Relaxed structures from a DFT study of interstitial Cr in AlF3 (R-3c)

They can include metastable forms and reference structures, such as a clean host or a free molecule. Learned potentials proposed many of the starting structures, and made any amorphous part.

A periodic cell (Al16CrF48, charge +1, atomic moments summing to 4.2 μB), relaxed in r2SCAN:
65
Lattice="-4.884 -8.4593 0 -9.768 0 0 -4.884 -2.8198 -8.323" pbc="T T T"
Al -9.811 -2.844 -8.316
F -14.275 -9.884 -7.32
F -9.409 -9.912 -7.274
F -16.146 -8.165 -7.296
F -11.265 -8.149 -7.286
F -13.707 -7.392 -7.31
F -8.802 -7.409 -7.307
F -11.815 -5.671 -7.297
F -6.929 -5.672 -7.297
F -13.701 -3.94 -7.305
F -8.797 -3.922 -7.318
F -11.254 -3.193 -7.329
F -6.375 -3.18 -7.316
Al -14.697 -8.472 -6.28
Al -9.813 -8.474 -6.31
Al -12.265 -4.264 -6.283
Al -7.357 -4.262 -6.279
F -12.662 -2.845 -5.258
F -15.666 -9.567 -5.223
F -10.835 -9.513 -5.185
F -8.385 -8.856 -5.217
F -13.27 -8.825 -5.247
F -15.132 -7.077 -5.23
F -10.19 -7.049 -5.223
F -13.25 -5.334 -5.221
F -8.377 -5.302 -5.232
F -10.826 -4.556 -5.236
F -5.93 -4.582 -5.229
F -7.798 -2.852 -5.246
Al -4.927 -5.67 -4.21
Al -9.816 -5.576 -4.206
Al -12.178 -1.483 -4.211
Al -7.444 -1.472 -4.204
Cr -9.812 -8.488 -3.175
F -11.236 -6.031 -3.155
F -3.852 -1.91 -3.154
F -8.835 -1.789 -3.153
F -11.981 -8.498 -3.122
F -6.994 -8.491 -3.143
F -13.712 -6.736 -3.142
F -8.745 -6.614 -3.132
F -6.346 -5.998 -3.148
F -4.511 -4.293 -3.13
F -9.385 -4.231 -3.135
F -11.226 -2.527 -3.139
F -6.345 -2.484 -3.142
Al -12.32 -7.036 -2.077
Al -7.303 -7.035 -2.073
Al -4.931 -2.932 -2.072
Al -9.811 -2.847 -2.071
F -8.38 -8.11 -1.07
F -10.842 -7.429 -1.081
F -5.908 -7.406 -1.053
F -12.691 -5.643 -1.057
F -10.811 -3.929 -1.05
F -8.366 -3.17 -1.058
F -10.245 -1.431 -1.061
F -5.314 -1.442 -1.087
F -13.271 -8.129 -1.027
F -7.784 -5.658 -1.042
F -5.941 -3.946 -1.04
F -3.493 -3.19 -1.039
Al -7.385 -4.249 -0.004
Al -2.472 -4.249 -0.007
Al -0.047 -0.041 -0.006

A periodic cell (Al16CrF48, charge -1, atomic moments summing to 4.1 μB), relaxed in r2SCAN:
65
Lattice="-4.884 -8.4593 0 -9.768 0 0 -4.884 -2.8198 -8.323" pbc="T T T"
Al -9.792 -2.854 -8.295
Al -4.969 -2.949 -8.315
F -9.536 -9.775 -7.442
F -11.972 -5.5 -7.426
F -14.245 -9.868 -7.29
F -8.739 -7.392 -7.275
F -11.241 -7.957 -7.165
F -13.648 -7.396 -7.232
F -6.922 -5.623 -7.242
F -8.806 -3.912 -7.248
F -11.206 -3.123 -7.234
F -6.41 -3.132 -7.242
F -16.165 -8.191 -7.147
F -13.666 -3.388 -6.851
Al -9.773 -8.51 -6.271
Al -14.692 -8.471 -6.193
Al -12.262 -4.206 -6.213
Al -7.364 -4.246 -6.209
F -10.793 -4.804 -5.39
F -8.36 -9.041 -5.296
F -15.649 -9.574 -5.154
F -10.87 -9.562 -5.201
F -15.134 -7.048 -5.178
F -8.311 -5.396 -5.206
F -13.277 -5.346 -5.225
F -5.92 -4.536 -5.174
F -13.28 -8.826 -5.144
F -10.081 -7.197 -5.096
F -7.841 -2.864 -5.141
F -12.442 -2.988 -4.939
Al -9.788 -5.687 -4.222
Al -4.936 -5.633 -4.157
Al -12.202 -1.451 -4.11
Al -7.417 -1.467 -4.088
F -7.027 -8.353 -3.263
F -9.459 -4.256 -3.33
F -11.292 -6.087 -3.19
F -11.838 -8.505 -3.078
F -13.738 -6.767 -3.138
F -6.386 -5.918 -3.113
F -4.467 -4.246 -3.112
F -11.218 -2.456 -3.053
F -6.327 -2.512 -3.104
F -3.912 -1.737 -3.093
F -8.827 -6.642 -2.978
F -8.822 -1.729 -2.972
Al -12.342 -7.107 -2.074
Al -7.305 -7.073 -2.058
Al -4.9 -2.837 -2.062
Al -9.991 -2.613 -1.694
F -8.165 -3.442 -1.338
F -10.825 -0.995 -1.328
Cr -10.035 -5.136 -1.232
F -5.879 -7.233 -1.06
F -13.275 -8.215 -1.016
F -8.373 -8.156 -1.045
F -10.818 -7.394 -1.038
F -12.779 -5.722 -1.049
F -5.832 -3.948 -0.993
F -3.49 -3.122 -1.02
F -5.366 -1.417 -1.019
F -7.777 -5.75 -0.897
Al -12.128 -4.192 -0.064
F -9.361 -1.963 -0.098
Al -7.323 -4.201 -0.003

A periodic cell (Al16CrF48, charge -2, atomic moments summing to 3.3 μB), relaxed in r2SCAN:
65
Lattice="-4.884 -8.4593 0 -9.768 0 0 -4.884 -2.8198 -8.323" pbc="T T T"
Al -14.655 -11.208 -8.296
Al -12.138 -6.955 -8.251
Al -14.583 -2.825 -8.26
F -8.513 -3.695 -7.452
F -14.194 -9.786 -7.268
F -11.156 -8.135 -7.276
F -6.829 -5.61 -7.264
F -13.443 -3.817 -7.313
F -9.275 -9.872 -7.211
F -13.552 -7.362 -7.169
F -8.742 -7.366 -7.24
F -11.627 -5.659 -7.108
F -10.988 -3.22 -7.062
F -6.096 -3.178 -7.07
F -16.197 -8.257 -6.928
Al -9.707 -8.456 -6.212
Al -7.244 -4.236 -6.221
Al -14.656 -8.428 -6.133
Al -12.17 -4.23 -6.144
F -8.518 -5.26 -5.547
F -13.47 -5.201 -5.442
F -10.756 -9.505 -5.154
F -13.182 -8.787 -5.171
F -10.16 -7.071 -5.177
F -7.71 -2.786 -5.211
F -8.29 -8.805 -5.122
F -15.049 -7.025 -5.116
F -12.603 -2.794 -5.142
F -15.549 -9.577 -5.043
F -10.911 -4.656 -4.954
F -6.05 -4.689 -4.989
Al -9.604 -5.648 -4.201
Al -12.15 -1.404 -4.069
Al -7.338 -1.404 -4.103
Al -14.46 -5.707 -3.994
F -8.288 -6.646 -3.442
F -12.657 -5.806 -3.437
F -8.968 -4.233 -3.397
F -4.475 -4.085 -3.155
F -11.806 -8.419 -3.092
F -11.201 -2.488 -3.057
F -6.302 -2.418 -3.06
F -8.751 -1.756 -3.072
F -3.862 -1.658 -3.056
F -6.805 -8.478 -2.995
F -14.109 -7.351 -2.969
F -10.537 -6.3 -2.861
F -6.103 -5.852 -2.843
Al -12.493 -7.035 -2.132
Al -7.207 -6.992 -2.072
Al -4.868 -2.764 -2.037
Al -9.742 -2.873 -1.918
F -8.517 -7.886 -1.196
Cr -10.158 -5.131 -1.091
F -13.188 -8.251 -0.985
F -13.185 -5.824 -1.035
F -7.773 -5.537 -1.035
F -5.812 -3.877 -0.98
F -3.482 -3.059 -0.983
F -10.22 -1.361 -0.955
F -5.325 -1.337 -0.994
F -8.02 -2.877 -0.895
F -5.997 -7.401 -0.82
F -10.976 -7.345 -0.803
Al -12.164 -4.248 -0.057

A periodic cell (Al38CrF114, charge +2, atomic moments summing to 3.6 μB), relaxed in r2SCAN:
153
Lattice="0 0 -12.4844 7.326 9.8692 4.1615 12.21 -1.4099 -4.1615" pbc="T T T"
F 12.619 -0.041 -15.605
Al 12.171 1.264 -14.51
F 11.842 2.845 -13.599
F 6.311 0.336 -13.505
F 11.173 0.291 -13.479
F 8.758 1.069 -13.505
F 13.633 1.068 -13.529
F 16.126 5.283 -13.51
Al 4.873 0.005 -12.475
Al 9.726 -0.025 -12.444
Al 12.19 4.228 -12.405
F 3.417 -0.317 -11.464
F 13.242 3.167 -11.467
F 10.757 3.871 -11.455
F 12.633 5.654 -11.462
F 18.085 8.125 -11.46
F 10.759 -1.089 -11.425
F 8.302 -0.327 -11.423
F 5.296 1.414 -11.43
F 10.183 1.401 -11.434
F 3.451 3.167 -11.413
F 8.33 3.157 -11.433
F 5.881 3.894 -11.438
F 15.669 3.888 -11.448
F 15.659 7.39 -11.441
Al 4.915 2.809 -10.369
Al 9.746 2.798 -10.381
Al 14.675 2.816 -10.389
Al 12.204 7.069 -10.388
Al 17.093 7.053 -10.403
F 2.001 0.014 -9.381
F 11.788 -0.012 -9.369
F 3.87 1.754 -9.354
F 13.636 1.764 -9.365
F 11.2 2.481 -9.359
F 4.467 4.231 -9.357
F 9.351 4.226 -9.358
F 14.232 4.23 -9.359
F 6.328 5.966 -9.36
F 11.198 5.972 -9.366
F 16.093 5.978 -9.361
F 8.751 6.719 -9.372
F 13.63 6.697 -9.355
F 11.776 8.466 -9.354
F 16.652 8.452 -9.35
F 6.887 -0.011 -9.334
F 8.755 1.73 -9.345
F 6.333 2.483 -9.339
Al 2.447 1.4 -8.311
Al 7.328 1.402 -8.297
Al 12.207 1.389 -8.336
Al 4.927 5.612 -8.289
Al 14.669 5.645 -8.329
Al 9.748 5.654 -8.338
F 3.451 0.339 -7.273
F 8.333 0.317 -7.274
F 13.232 0.339 -7.293
F 1.001 1.074 -7.294
F 5.895 1.087 -7.255
F 10.78 1.064 -7.282
F 2.856 2.821 -7.282
F 7.776 2.806 -7.255
F 12.629 2.803 -7.26
F 5.904 4.535 -7.267
F 10.76 4.586 -7.261
F 15.671 4.574 -7.274
F 8.337 5.294 -7.28
F 13.239 5.291 -7.25
F 5.314 7.042 -7.274
F 10.186 7.056 -7.291
F 15.053 7.053 -7.273
F 8.3 8.778 -7.314
F 13.19 8.799 -7.256
Al 9.769 -0.025 -6.26
Al 12.192 4.226 -6.309
Al 9.724 8.483 -6.287
Al 4.879 0.034 -6.211
Al 7.336 4.222 -6.234
Al 14.639 8.467 -6.235
F 6.315 -0.338 -5.187
F 11.194 -0.335 -5.209
F 4.455 1.422 -5.176
F 9.347 1.392 -5.207
F 14.232 1.406 -5.217
F 6.341 3.156 -5.178
F 3.89 3.895 -5.194
F 8.782 3.899 -5.181
F 6.917 5.643 -5.208
F 16.676 5.634 -5.207
F 8.768 7.396 -5.218
F 13.626 7.386 -5.187
F 18.549 7.369 -5.216
F 6.327 8.141 -5.219
F 16.075 8.106 -5.203
F 11.17 8.168 -5.245
F 11.229 3.19 -5.13
F 13.595 3.865 -5.105
F 11.841 5.608 -5.112
Al 14.775 2.742 -4.226
Al 9.709 2.768 -4.175
Al 7.331 7.07 -4.192
Al 17.126 7.051 -4.194
Al 12.161 7.194 -4.207
Al 4.898 2.829 -4.146
F 13.181 2.389 -3.161
F 2.888 -0.004 -3.122
F 7.767 0.024 -3.107
F 5.904 1.759 -3.103
F 10.791 1.763 -3.1
F 3.462 2.495 -3.104
F 8.346 2.498 -3.084
F 5.327 4.245 -3.122
F 10.269 4.227 -3.116
Cr 12.478 4.232 -3.107
F 14.914 4.235 -3.12
F 8.344 5.968 -3.149
F 13.18 6.077 -3.066
F 5.913 6.74 -3.138
F 10.788 6.691 -3.131
F 15.665 6.707 -3.144
F 17.523 8.442 -3.131
F 7.773 8.459 -3.135
F 12.624 8.501 -3.121
Al 2.452 1.388 -2.101
Al 4.929 5.67 -2.112
Al 9.703 5.679 -2.059
Al 7.335 9.863 -2.091
Al 7.316 1.409 -2.047
Al 14.773 5.726 -2.009
F 1.42 0.344 -1.052
F 13.591 4.593 -1.137
F 11.224 5.26 -1.103
F 3.869 1.084 -1.033
F 6.9 2.825 -1.025
F 3.923 4.586 -1.049
F 8.769 4.557 -1.048
F 6.339 5.311 -1.048
F 9.347 7.058 -1.032
F 14.236 7.059 -1.012
F 11.203 8.795 -1.042
F 16.082 8.791 -1.038
F 8.767 9.532 -1.046
Al 7.32 4.226 0.013
Al 19.511 8.431 -0.036
Al 9.771 8.475 0.009
Al 14.659 8.494 0.034
F 7.756 5.637 1.032
F 5.882 7.369 1.028
F 10.783 7.385 1.033
F 8.335 8.122 1.034
F 13.227 8.128 1.058
Al 7.322 7.043 2.067
F 6.871 8.452 3.091

A periodic cell (Al38CrF114, atomic moments summing to 3.5 μB), relaxed in r2SCAN:
153
Lattice="0 0 -12.4844 7.326 9.8692 4.1615 12.21 -1.4099 -4.1615" pbc="T T T"
F 12.618 -0.012 -15.606
Al 12.232 1.378 -14.567
F 11.824 2.835 -13.578
F 6.322 0.339 -13.521
F 11.198 0.354 -13.534
F 8.766 1.078 -13.521
F 13.65 1.087 -13.504
F 16.109 5.367 -13.452
Al 4.891 0.012 -12.482
Al 9.775 0.004 -12.486
Al 12.223 4.235 -12.485
F 10.794 -1.066 -11.457
F 3.436 -0.288 -11.474
F 8.347 -0.335 -11.453
F 8.361 3.153 -11.471
F 13.237 3.17 -11.464
F 10.793 3.881 -11.468
F 12.622 5.649 -11.456
F 18.085 8.107 -11.455
F 5.363 1.394 -11.416
F 10.197 1.412 -11.445
F 3.542 3.077 -11.425
F 5.938 3.892 -11.433
F 15.668 3.885 -11.446
F 15.648 7.37 -11.432
Al 4.952 2.808 -10.37
Al 9.776 2.83 -10.403
Al 14.656 2.82 -10.395
Al 17.081 7.043 -10.39
Al 12.218 7.057 -10.393
F 6.923 0.038 -9.39
F 11.802 -0.002 -9.378
F 1.962 0.067 -9.398
F 13.633 1.749 -9.376
F 8.776 1.763 -9.357
F 11.196 2.487 -9.362
F 4.493 4.238 -9.363
F 14.236 4.226 -9.362
F 9.326 4.265 -9.411
F 6.32 5.998 -9.364
F 11.177 6.004 -9.381
F 8.746 6.749 -9.379
F 11.795 8.473 -9.364
F 16.676 8.468 -9.366
F 3.911 1.752 -9.334
F 6.362 2.508 -9.334
F 16.077 5.985 -9.33
F 13.629 6.687 -9.342
Al 2.457 1.419 -8.316
Al 7.352 1.411 -8.31
Al 12.197 1.4 -8.319
Al 4.897 5.649 -8.311
Al 14.636 5.611 -8.28
Al 9.739 5.683 -8.345
F 10.713 4.581 -7.358
F 3.455 0.348 -7.27
F 8.319 0.279 -7.312
F 13.23 0.35 -7.279
F 10.739 0.98 -7.334
F 1.024 1.08 -7.28
F 5.91 1.096 -7.269
F 2.878 2.827 -7.276
F 7.78 2.814 -7.266
F 12.628 2.801 -7.301
F 15.695 4.543 -7.266
F 5.892 4.557 -7.292
F 13.217 5.241 -7.256
F 8.312 5.319 -7.301
F 15.062 7.038 -7.262
F 10.162 7.112 -7.313
F 8.318 8.816 -7.299
F 13.222 8.802 -7.291
F 5.326 7.033 -7.241
Al 0.018 0.007 -6.252
Al 7.313 4.241 -6.257
Al 12.054 4.183 -6.26
Al 9.762 8.518 -6.258
Al 14.666 8.478 -6.256
Al 9.734 -0.052 -6.249
Al 4.895 0.036 -6.219
F 10.798 2.736 -5.581
F 11.602 6.082 -5.4
F 6.328 -0.318 -5.18
F 11.16 -0.323 -5.188
F 4.454 1.429 -5.193
F 14.318 1.459 -5.21
F 6.304 3.159 -5.227
F 3.877 3.902 -5.192
F 8.674 3.888 -5.161
F 16.703 5.625 -5.212
F 6.907 5.667 -5.223
F 8.784 7.428 -5.208
F 18.546 7.387 -5.22
F 13.661 7.483 -5.181
F 6.322 8.146 -5.202
F 16.103 8.119 -5.215
F 9.078 1.215 -5.13
F 11.184 8.412 -5.145
F 14.057 4.044 -4.995
Al 9.659 2.681 -4.267
Al 12.187 -1.407 -4.178
Al 4.899 2.836 -4.16
Al 17.118 7.04 -4.188
Al 7.344 7.073 -4.186
Al 12.178 7.226 -4.224
Al 14.881 2.796 -4.132
Cr 12.239 4.214 -3.759
F 10.811 1.777 -3.165
F 10.199 4.225 -3.217
F 8.365 5.996 -3.152
F 13.301 6.08 -3.172
F 2.868 0.016 -3.109
F 7.763 -0.016 -3.102
F 5.908 1.747 -3.127
F 13.369 2.388 -3.106
F 3.472 2.499 -3.124
F 8.336 2.478 -3.092
F 5.366 4.242 -3.144
F 5.926 6.726 -3.135
F 10.819 6.743 -3.096
F 15.705 6.692 -3.128
F 17.53 8.418 -3.119
F 7.772 8.47 -3.13
F 12.658 8.512 -3.094
F 15.227 4.163 -2.938
Al 2.454 1.437 -2.078
Al 7.323 1.399 -2.069
Al 4.943 5.641 -2.094
Al 9.761 5.669 -2.093
Al 14.72 5.663 -2.057
F 8.791 4.558 -1.073
F 13.633 4.603 -1.073
F 6.408 5.338 -1.07
F 11.204 5.279 -1.084
F 16.082 8.681 -1.066
F 1.417 0.386 -1.038
F 3.896 1.088 -1.046
F 6.907 2.828 -1.045
F 4.107 4.489 -0.991
F 9.36 7.059 -1.038
F 14.211 7.051 -1.037
F 11.213 8.819 -1.029
F 8.774 9.537 -1.045
Al 7.354 4.235 -0.011
Al 9.779 8.48 0.006
Al 14.657 8.454 0.005
F 7.78 5.641 1.037
F 5.911 7.366 1.01
F 10.79 7.407 1.037
F 8.339 8.131 1.026
F 13.232 8.116 1.051
Al 7.325 7.058 2.061
F 6.893 8.479 3.089

A periodic cell (Al38CrF114, charge -2, atomic moments summing to 3.3 μB), relaxed in r2SCAN:
153
Lattice="0 0 -12.4844 7.326 9.8692 4.1615 12.21 -1.4099 -4.1615" pbc="T T T"
F 12.623 0.06 -15.643
Al 12.236 1.449 -14.564
F 6.341 0.438 -13.575
F 11.257 0.338 -13.534
F 8.808 1.1 -13.545
F 13.661 1.055 -13.522
F 11.815 2.837 -13.487
Al 4.917 0.036 -12.522
Al 9.829 0.034 -12.515
Al 12.204 4.257 -12.447
F 10.81 -1.057 -11.457
F 3.46 -0.358 -11.515
F 10.249 1.445 -11.482
F 5.265 1.47 -11.469
F 8.457 -0.222 -11.421
F 8.285 3.106 -11.43
F 3.446 3.156 -11.401
F 13.189 3.167 -11.389
F 5.854 3.91 -11.43
F 10.751 3.892 -11.434
F 15.641 3.917 -11.43
F 12.629 5.638 -11.396
F 15.683 7.407 -11.442
F 18.104 8.162 -11.432
Al 4.875 2.826 -10.376
Al 9.748 2.803 -10.413
Al 14.641 2.834 -10.386
Al 12.212 7.058 -10.371
Al 17.113 7.071 -10.411
F 11.842 8.563 -9.479
F 2.088 0.007 -9.359
F 6.955 0.008 -9.35
F 11.805 0.01 -9.378
F 8.757 1.735 -9.355
F 13.647 1.73 -9.372
F 6.327 2.486 -9.381
F 11.188 2.472 -9.401
F 9.272 4.21 -9.425
F 6.281 5.984 -9.359
F 11.117 5.976 -9.428
F 16.125 5.965 -9.408
F 8.722 6.668 -9.403
F 13.694 6.688 -9.418
F 16.699 8.483 -9.363
F 3.896 1.756 -9.333
F 4.449 4.232 -9.337
F 14.253 4.234 -9.338
Al 2.466 1.407 -8.298
Al 7.304 1.402 -8.299
Al 12.2 1.431 -8.334
Al 9.722 5.578 -8.344
Al 4.856 5.662 -8.317
Al 14.716 5.674 -8.331
F 12.115 7.168 -7.539
F 10.723 1.019 -7.391
F 12.627 2.891 -7.411
F 10.705 4.449 -7.384
F 8.24 5.226 -7.361
F 15.22 7.176 -7.421
F 8.31 0.332 -7.269
F 13.211 0.388 -7.257
F 1.017 1.062 -7.285
F 5.876 1.156 -7.26
F 7.736 2.816 -7.293
F 2.854 2.851 -7.29
F 5.836 4.575 -7.265
F 15.762 4.584 -7.333
F 9.826 7.001 -7.28
F 5.322 7.075 -7.297
F 13.425 9.069 -7.336
F 3.443 0.368 -7.248
F 8.307 8.899 -7.223
F 13.489 5.345 -7.132
Al 4.914 -0.063 -6.265
Al 9.768 8.46 -6.251
Al 14.775 8.55 -6.298
Al 0.009 0.001 -6.228
Al 9.752 0.016 -6.245
Al 7.293 4.22 -6.248
Al 11.948 3.797 -5.964
Al 12.336 6.545 -5.996
F 11.6 2.147 -5.368
F 13.786 7.384 -5.422
F 11.231 8.002 -5.391
F 11.177 -0.388 -5.232
F 4.45 1.393 -5.192
F 9.31 1.412 -5.218
F 6.273 3.165 -5.23
F 13.695 3.741 -5.243
F 3.862 3.889 -5.198
F 8.68 3.867 -5.2
F 16.679 5.643 -5.205
F 6.904 5.659 -5.208
F 18.535 7.394 -5.18
F 6.323 8.134 -5.192
F 16.158 8.157 -5.231
F 6.32 -0.268 -5.114
F 8.748 7.438 -5.13
Al 9.949 2.874 -4.276
Al 12.206 -1.375 -4.161
Al 4.877 2.802 -4.175
Al 17.077 7.052 -4.155
Al 14.688 2.822 -4.138
Cr 11.392 5.28 -4.116
Al 7.332 7.046 -4.135
F 8.403 2.485 -3.168
F 2.854 0.043 -3.102
F 7.786 -0.005 -3.103
F 5.931 1.778 -3.148
F 3.45 2.502 -3.116
F 13.267 2.517 -3.062
F 5.325 4.222 -3.126
F 15.146 4.21 -3.097
F 5.891 6.735 -3.112
F 15.639 6.701 -3.15
F 7.746 8.457 -3.082
F 12.764 8.537 -3.073
F 17.488 8.451 -3.114
F 10.782 1.801 -3.049
F 13.179 5.777 -3.035
F 8.223 5.946 -3.019
F 10.564 6.753 -2.934
F 10.11 4.237 -2.826
Al 2.44 1.438 -2.064
Al 7.393 1.46 -2.137
Al 4.904 5.634 -2.083
Al 14.603 5.642 -2.091
Al 9.652 5.721 -1.896
F 3.892 1.103 -1.059
F 6.927 2.858 -1.069
F 1.428 0.343 -1.043
F 2.076 2.78 -0.97
F 3.92 4.553 -1.032
F 6.316 5.309 -1.024
F 16.07 5.313 -1.04
F 14.246 7.058 -1.031
F 11.165 8.806 -1.004
F 16.082 8.806 -1.043
F 8.749 9.563 -1.005
F 8.733 4.596 -0.886
F 13.675 4.553 -0.943
F 11.16 5.363 -0.913
F 9.178 7.082 -0.871
Al 7.284 4.22 0.044
Al 9.761 8.501 0.048
Al 14.65 8.471 -0.007
F 13.238 8.093 1.031
F 7.684 5.643 1.075
F 5.881 7.407 1.056
F 10.774 7.421 1.062
F 8.317 8.189 1.118
Al 7.301 7.067 2.102
F 6.896 8.447 3.182

A periodic cell (Al38CrF114, charge -1, atomic moments summing to 4 μB), relaxed in r2SCAN:
153
Lattice="0 0 -12.4844 7.326 9.8692 4.1615 12.21 -1.4099 -4.1615" pbc="T T T"
Al 12.2 -1.405 -16.624
F 12.644 0.011 -15.593
Al 12.22 1.396 -14.538
F 6.335 0.349 -13.521
F 11.225 0.322 -13.488
F 8.768 1.062 -13.531
F 13.653 1.084 -13.497
F 11.809 2.832 -13.532
Al 4.907 -0.001 -12.476
Al 9.762 -0.009 -12.477
Al 12.211 4.237 -12.469
F 10.778 -1.106 -11.461
F 10.173 1.408 -11.464
F 15.642 3.9 -11.464
F 3.455 -0.287 -11.446
F 8.339 -0.328 -11.429
F 5.345 1.401 -11.437
F 3.492 3.081 -11.419
F 8.337 3.168 -11.446
F 13.224 3.155 -11.448
F 5.9 3.892 -11.442
F 10.787 3.871 -11.448
F 12.644 5.646 -11.448
F 15.648 7.382 -11.439
F 18.098 8.118 -11.414
Al 4.916 2.803 -10.384
Al 9.762 2.817 -10.394
Al 14.659 2.833 -10.399
Al 17.073 7.044 -10.379
Al 12.239 7.065 -10.402
F 11.793 -0.068 -9.427
F 1.987 0.043 -9.372
F 6.914 -0.013 -9.369
F 8.713 1.749 -9.41
F 13.666 1.7 -9.411
F 11.217 2.366 -9.449
F 6.323 2.459 -9.383
F 4.482 4.231 -9.359
F 14.242 4.221 -9.371
F 9.378 4.283 -9.42
F 6.303 5.997 -9.355
F 11.162 6.051 -9.434
F 13.689 6.74 -9.419
F 8.723 6.76 -9.371
F 11.806 8.485 -9.372
F 16.659 8.464 -9.361
F 3.891 1.741 -9.342
F 16.081 5.967 -9.349
Al 12.246 1.297 -8.406
Al 9.753 5.719 -8.366
Al 2.454 1.415 -8.307
Al 7.325 1.393 -8.327
Al 14.622 5.632 -8.268
Al 4.868 5.664 -8.322
F 12.489 2.717 -7.379
F 10.88 4.87 -7.356
F 3.442 0.333 -7.264
F 8.359 0.334 -7.302
F 13.32 0.31 -7.344
F 10.936 0.747 -7.301
F 5.87 1.013 -7.314
F 1.018 1.058 -7.281
F 9.775 2.749 -7.349
F 2.886 2.829 -7.285
F 7.479 2.819 -7.29
F 15.729 4.538 -7.295
F 5.846 4.629 -7.255
F 8.335 5.281 -7.311
F 13.288 5.406 -7.282
F 5.301 7.067 -7.274
F 15.166 7.084 -7.293
F 10.14 7.158 -7.335
F 8.326 8.834 -7.263
F 13.229 8.789 -7.287
Al 11.076 3.371 -6.502
Al 7.287 4.242 -6.258
Al 9.757 -0.064 -6.238
Al 4.882 0.005 -6.221
Al 14.658 8.432 -6.246
Al 9.781 8.504 -6.234
F 6.323 -0.321 -5.19
F 9.295 1.301 -5.165
F 4.457 1.415 -5.195
F 14.293 1.423 -5.187
F 6.275 3.179 -5.202
F 3.872 3.889 -5.194
F 8.634 3.88 -5.159
F 16.676 5.603 -5.204
F 6.894 5.671 -5.226
F 8.773 7.412 -5.209
F 13.641 7.429 -5.166
F 18.529 7.352 -5.212
F 6.317 8.134 -5.191
F 16.097 8.113 -5.192
F 11.163 -0.374 -5.149
F 14.045 3.992 -5.096
F 11.585 5.865 -5.1
F 11.197 8.295 -5.148
Cr 12.115 3.918 -4.425
Al 4.89 2.826 -4.151
Al 9.774 2.789 -4.205
Al 7.341 7.049 -4.18
Al 17.08 7.009 -4.18
Al 14.84 2.808 -4.147
Al 12.179 7.136 -4.148
F 2.894 -0.004 -3.092
F 7.753 -0.016 -3.117
F 5.905 1.741 -3.122
F 10.766 1.714 -3.05
F 3.486 2.492 -3.098
F 8.347 2.455 -3.13
F 13.32 2.475 -3.068
F 5.368 4.229 -3.132
F 13.212 5.941 -3.126
F 8.347 6.006 -3.117
F 5.926 6.723 -3.118
F 15.639 6.665 -3.149
F 17.477 8.352 -3.075
F 7.786 8.45 -3.14
F 12.666 8.456 -3.062
F 10.114 4.242 -3.019
F 15.212 4.158 -2.972
F 10.78 6.817 -2.988
Al 2.471 1.417 -2.063
Al 7.341 1.409 -2.086
Al 4.922 5.627 -2.094
Al 14.658 5.626 -2.075
Al 7.333 9.819 -2.111
Al 9.758 5.687 -2.039
F 6.381 5.338 -1.054
F 16.061 8.734 -1.056
F 1.419 0.366 -1.035
F 3.9 1.077 -1.03
F 6.924 2.832 -1.049
F 4.093 4.463 -0.987
F 8.771 4.605 -0.989
F 13.64 4.567 -1.038
F 11.203 5.317 -1.013
F 16.084 5.356 -1.002
F 14.207 7.044 -1.049
F 9.303 7.064 -0.985
F 11.193 8.813 -1.024
F 8.759 9.524 -1.037
Al 7.332 4.24 0.007
Al 9.767 8.475 0.025
Al 14.645 8.451 0.001
F 5.88 7.353 1.03
F 10.793 7.408 1.031
F 13.205 8.14 1.015
F 7.741 5.647 1.066
F 8.318 8.153 1.056
Al 7.301 7.067 2.076
F 6.885 8.468 3.13
